Relaxed structures: Cd2HgTe3

In Cd2HgTe3, every Cd atom was replaced by Mg, Mn or Zn. Each began in the structure of Cd2HgTe3, and the atoms and the lattice relaxed within its symmetry.

Zn2HgTe3 (I-4m2), held on the lattice of Cd2HgTe3, relaxed in PBEsol (VASP):
{"group": "I-4m2", "cell": {"a": 4.613, "c": 19.408}, "sites": [["Hg", "2a", 0, 0, 0], ["Te", "2c", 0, 0.5, 0.25], ["Te", "4f", 0, 0.5, 0.5921], ["Zn", "4e", 0, 0, 0.3294]]}
